Relaxed structures: LaCuAuGe2

Films of LaCuAuGe2 with (100) faces were cut to different thicknesses. Each has the bulk's composition, and bare surfaces. The in-plane lattice was held at the bulk's, and all atoms relaxed.

LaCuAuGe2 (I-4m2), relaxed in r2SCAN+rVV10+SOC:
{"group": "I-4m2", "cell": {"a": 4.295, "c": 10.414}, "sites": [["Au", "2d", 0, 0.5, 0.75], ["Cu", "2c", 0, 0.5, 0.25], ["Ge", "4e", 0, 0, 0.3807], ["La", "2a", 0, 0, 0]]}

The (100) surface of LaCuAuGe2 (I-4m2), 4.3 Å film, relaxed in r2SCAN:
10
Lattice="10.4798 0 0 0 4.3171 0 0 0 15.1351" pbc="T T F"
Au 2.68 0 6.445
Ge 1.314 2.159 6.42
Ge 9.047 2.159 6.401
Cu 7.907 0 6.666
La 5.251 2.159 6.814
La 0.011 0 8.321
Cu 2.667 2.159 8.469
Ge 3.807 0 8.734
Ge 6.554 0 8.715
Au 7.92 2.159 8.69

The (100) surface of LaCuAuGe2 (I-4m2), 4.3 Å film, relaxed in PBEsol:
10
Lattice="10.4193 0 0 0 4.2702 0 0 0 15.1351" pbc="T T F"
Ge 1.306 2.135 6.404
Ge 8.993 2.135 6.372
Au 2.68 0 6.469
Cu 7.85 0 6.676
La 5.22 2.135 6.846
La 0.01 0 8.289
Cu 2.64 2.135 8.459
Ge 6.516 0 8.731
Au 7.889 2.135 8.666
Ge 3.783 0 8.763

The (100) surface of LaCuAuGe2 (I-4m2), 4.3 Å film, relaxed in r2SCAN+rVV10+SOC:
10
Lattice="10.4153 0 0 0 4.2951 0 0 0 15.1351" pbc="T T F"
Ge 9.007 2.148 6.346
Ge 1.312 2.148 6.428
Au 2.666 0 6.511
Cu 7.861 0 6.651
La 5.191 2.148 6.791
La 10.399 0 8.344
Cu 2.654 2.148 8.484
Au 7.874 2.148 8.624
Ge 6.52 0 8.707
Ge 3.8 0 8.789

The (100) surface of LaCuAuGe2 (I-4m2), 6.4 Å film, relaxed in r2SCAN:
15
Lattice="10.4798 0 0 0 4.3171 0 0 0 17.2702" pbc="T T F"
Ge 9.164 2.159 6.223
Ge 1.212 2.159 6.405
Au 2.566 0 6.504
La 5.148 2.159 6.636
Cu 8.073 0 6.728
La 0.04 0 8.635
Ge 3.967 0 8.635
Ge 6.488 0 8.635
Cu 2.538 2.159 8.635
Au 8 2.159 8.635
Cu 8.073 0 10.542
La 5.148 2.159 10.634
Au 2.566 0 10.766
Ge 1.212 2.159 10.865
Ge 9.164 2.159 11.047

The (100) surface of LaCuAuGe2 (I-4m2), 6.4 Å film, relaxed in PBEsol:
15
Lattice="10.4193 0 0 0 4.2702 0 0 0 17.2702" pbc="T T F"
Ge 9.089 2.135 6.224
Ge 1.205 2.135 6.437
Au 2.561 0 6.511
La 5.144 2.135 6.648
Cu 8.005 0 6.741
La 0.039 0 8.635
Ge 3.937 0 8.635
Ge 6.446 0 8.635
Cu 2.545 2.135 8.635
Au 7.961 2.135 8.635
Cu 8.005 0 10.529
La 5.144 2.135 10.622
Au 2.561 0 10.759
Ge 1.205 2.135 10.833
Ge 9.089 2.135 11.046

The (100) surface of LaCuAuGe2 (I-4m2), 6.4 Å film, relaxed in r2SCAN+rVV10+SOC:
15
Lattice="10.4153 0 0 0 4.2951 0 0 0 17.2702" pbc="T T F"
Ge 9.098 2.148 6.232
Ge 1.218 2.148 6.411
Au 2.564 0 6.516
La 5.117 2.148 6.615
Cu 8.009 0 6.732
La 0.039 0 8.635
Ge 3.939 0 8.635
Ge 6.449 0 8.635
Cu 2.531 2.148 8.635
Au 7.938 2.148 8.635
Cu 8.009 0 10.538
La 5.117 2.148 10.655
Au 2.564 0 10.754
Ge 1.218 2.148 10.859
Ge 9.098 2.148 11.038

The (100) surface of LaCuAuGe2 (I-4m2), 8.5 Å film, relaxed in r2SCAN:
20
Lattice="10.4798 0 0 0 4.3171 0 0 0 19.4052" pbc="T T F"
Ge 9.297 2.159 6.123
Au 2.629 0 6.449
Ge 1.332 2.159 6.488
La 4.867 2.159 6.591
Cu 8.233 0 6.694
Au 7.876 2.159 8.332
Ge 6.411 0 8.519
La 0.098 0 8.645
Ge 3.861 0 8.725
Cu 2.556 2.159 8.806
Cu 7.796 0 10.6
Ge 9.101 2.159 10.68
La 5.338 2.159 10.761
Ge 1.171 2.159 10.886
Au 2.636 0 11.073
Cu 2.993 2.159 12.712
La 10.107 0 12.814
Ge 6.572 0 12.917
Au 7.868 2.159 12.956
Ge 4.057 0 13.282

The (100) surface of LaCuAuGe2 (I-4m2), 8.5 Å film, relaxed in PBEsol:
20
Lattice="10.4193 0 0 0 4.2702 0 0 0 19.4052" pbc="T T F"
Ge 9.22 2.135 6.134
Au 2.623 0 6.493
Ge 1.319 2.135 6.514
La 4.872 2.135 6.63
Cu 8.16 0 6.718
Au 7.839 2.135 8.366
Ge 6.379 0 8.537
La 0.088 0 8.655
Ge 3.847 0 8.738
Cu 2.541 2.135 8.801
Cu 7.75 0 10.604
La 5.298 2.135 10.75
Ge 9.056 2.135 10.667
Ge 1.17 2.135 10.868
Au 2.63 0 11.039
Cu 2.95 2.135 12.687
La 10.082 0 12.775
Ge 6.528 0 12.891
Au 7.832 2.135 12.912
Ge 4.01 0 13.271

The (100) surface of LaCuAuGe2 (I-4m2), 8.5 Å film, relaxed in r2SCAN+rVV10+SOC:
20
Lattice="10.4153 0 0 0 4.2951 0 0 0 19.4052" pbc="T T F"
Ge 9.206 2.148 6.133
Au 2.618 0 6.503
Ge 1.318 2.148 6.474
La 4.881 2.148 6.586
Cu 8.144 0 6.705
Au 7.829 2.148 8.364
Ge 6.389 0 8.547
La 0.081 0 8.638
Ge 3.857 0 8.73
Cu 2.546 2.148 8.776
Cu 7.754 0 10.629
Ge 9.065 2.148 10.676
La 5.289 2.148 10.767
Ge 1.181 2.148 10.858
Au 2.621 0 11.041
Cu 2.936 2.148 12.7
La 10.088 0 12.819
Ge 6.525 0 12.931
Au 7.826 2.148 12.903
Ge 3.998 0 13.273

The (100) surface of LaCuAuGe2 (I-4m2), 10.7 Å film, relaxed in r2SCAN:
25
Lattice="10.4798 0 0 0 4.3171 0 0 0 21.5403" pbc="T T F"
Ge 9.15 2.159 6.151
Ge 1.232 2.159 6.376
Au 2.559 0 6.477
La 5.176 2.159 6.629
Cu 8.055 0 6.67
Au 7.952 2.159 8.516
La 0.012 0 8.597
Ge 3.978 0 8.573
Ge 6.505 0 8.613
Cu 2.555 2.159 8.643
Au 2.646 0 10.77
Cu 7.847 0 10.77
Ge 1.217 2.159 10.77
La 5.253 2.159 10.77
Ge 9.205 2.159 10.77
La 0.012 0 12.943
Ge 6.505 0 12.927
Cu 2.555 2.159 12.897
Ge 3.978 0 12.968
Au 7.952 2.159 13.024
Cu 8.055 0 14.87
La 5.176 2.159 14.911
Au 2.559 0 15.063
Ge 1.232 2.159 15.164
Ge 9.15 2.159 15.389

The (100) surface of LaCuAuGe2 (I-4m2), 10.7 Å film, relaxed in PBEsol:
25
Lattice="10.4193 0 0 0 4.2702 0 0 0 21.5403" pbc="T T F"
Ge 9.072 2.135 6.177
Ge 1.217 2.135 6.421
Au 2.552 0 6.51
Cu 7.978 0 6.71
La 5.176 2.135 6.672
Au 7.91 2.135 8.546
La 0.012 0 8.621
Ge 3.954 0 8.595
Ge 6.467 0 8.655
Cu 2.552 2.135 8.656
Au 2.629 0 10.77
Cu 7.816 0 10.77
Ge 1.218 2.135 10.77
La 5.218 2.135 10.77
Ge 9.161 2.135 10.77
La 0.012 0 12.919
Ge 3.954 0 12.946
Ge 6.467 0 12.885
Cu 2.552 2.135 12.885
Au 7.91 2.135 12.994
Cu 7.978 0 14.83
La 5.176 2.135 14.868
Au 2.552 0 15.031
Ge 1.217 2.135 15.119
Ge 9.072 2.135 15.363

The (100) surface of LaCuAuGe2 (I-4m2), 10.7 Å film, relaxed in r2SCAN+rVV10+SOC:
25
Lattice="10.4153 0 0 0 4.2951 0 0 0 21.5403" pbc="T T F"
Ge 9.09 2.148 6.168
Ge 1.243 2.148 6.396
Au 2.559 0 6.514
La 5.128 2.148 6.62
Cu 7.999 0 6.686
Au 7.893 2.148 8.521
La 0.008 0 8.608
Ge 3.955 0 8.598
Ge 6.467 0 8.624
Cu 2.549 2.148 8.659
Au 2.617 0 10.77
Cu 7.804 0 10.77
Ge 1.208 2.148 10.77
La 5.226 2.148 10.77
Ge 9.137 2.148 10.77
La 0.008 0 12.932
Ge 3.955 0 12.942
Ge 6.467 0 12.917
Cu 2.549 2.148 12.881
Au 7.893 2.148 13.019
Cu 7.999 0 14.854
La 5.128 2.148 14.92
Au 2.559 0 15.027
Ge 1.243 2.148 15.144
Ge 9.09 2.148 15.373
